Computed properties of Zn2CrO4 (C2/c)

Zn2CrO4 was modelled from Zn2WO4 (C2/c) by replacing W by Cr.

Method
VASP relaxed the cell in HSE06, with PBE PAW potentials (O, Cr_pv, Zn), a 520 eV cutoff, Gaussian smearing of 0.02 eV, 25% exact exchange screened at 0.2 1/Å, and energies, forces and stresses corrected to twice the k-points along each axis by r2SCAN's change. A copy was also relaxed with r2SCAN (VASP) and the machine-learned potential MACE-MPA-0.

Computing times, on virtual CPUs of a shared Intel Xeon server
Method | k-points | One run
HSE06 (VASP) | 2×2×3 | not given
r2SCAN (VASP) | 5×5×6 | not given
MACE-MPA-0 | n/a | under 1 s on 1 CPU
PBEsol+DMFT (w2dynamics) | 8×6×6 | 19 min on 8 CPUs
One run is the wall time to compute the 14-atom cell from scratch, at fixed geometry with those k-points, plus any analysis of its bands, orbitals and charges, which differs between methods. Semilocal runs correct the energies, forces and stresses of HSE06 (VASP) for a coarse k-mesh, and a single run's time leaves them out. DMFT's k-points and times are for primitive cells, which can have fewer atoms, and one run covers its bands and all the iterations of its loop.

An atom moved by 1.5 Å as the cell relaxed, so its bonds may not be those that it was built with. The cell's proportions changed by 53% as it relaxed. The HSE06 k-mesh is coarse, which can put its gap about 0.1 eV off. Bulk Zn2CrO4 was computed with parallel spins. At its relaxed geometry under PBEsol, one antiparallel start ends within 15 meV per magnetic atom, so the true order is left open.

Structure
data_Zn2CrO4
_symmetry_space_group_name_H-M 'C2/c'
_symmetry_Int_Tables_number 15
_cell_length_a 8.607
_cell_length_b 9.147
_cell_length_c 5.253
_cell_angle_alpha 90
_cell_angle_beta 102.98
_cell_angle_gamma 90
loop_
_atom_site_label
_atom_site_fract_x
_atom_site_fract_y
_atom_site_fract_z
O1 0.3491 0.0699 0.0336
O2 0.0978 0.2322 0.5423
Zn1 0.2067 0.3792 0.3378
Cr1 0 0.6715 0.25

Properties
Method | Band gap (eV) | Formation energy (eV/atom) | Spin moment per atom (μB) | Volume per atom (Å³)
HSE06 | 3.16 | −1.590 | 0.29 | 14.39
r2SCAN | 1.25 | −1.688 | 0.29 | 14.17
MACE-MPA-0 | n/a | n/a | n/a | 14.87

Dynamical mean-field theory (PBEsol+DMFT in w2dynamics; U = 5.7 eV and J = 0.7 eV on Cr d; a static U of 8 eV on O p) describes the paramagnet at 600 K. Such results depend on U and J, and a gap is typically 0.6 eV off. The paramagnet is an insulator, whose states are 66% Cr d just below the gap and 76% just above. It has a gap of about 1.5 eV and unscreened d moments of up to 1.9 μB.

Stability
At 0 K, MACE-MPA-0 finds no imaginary vibration in a supercell of 28 atoms.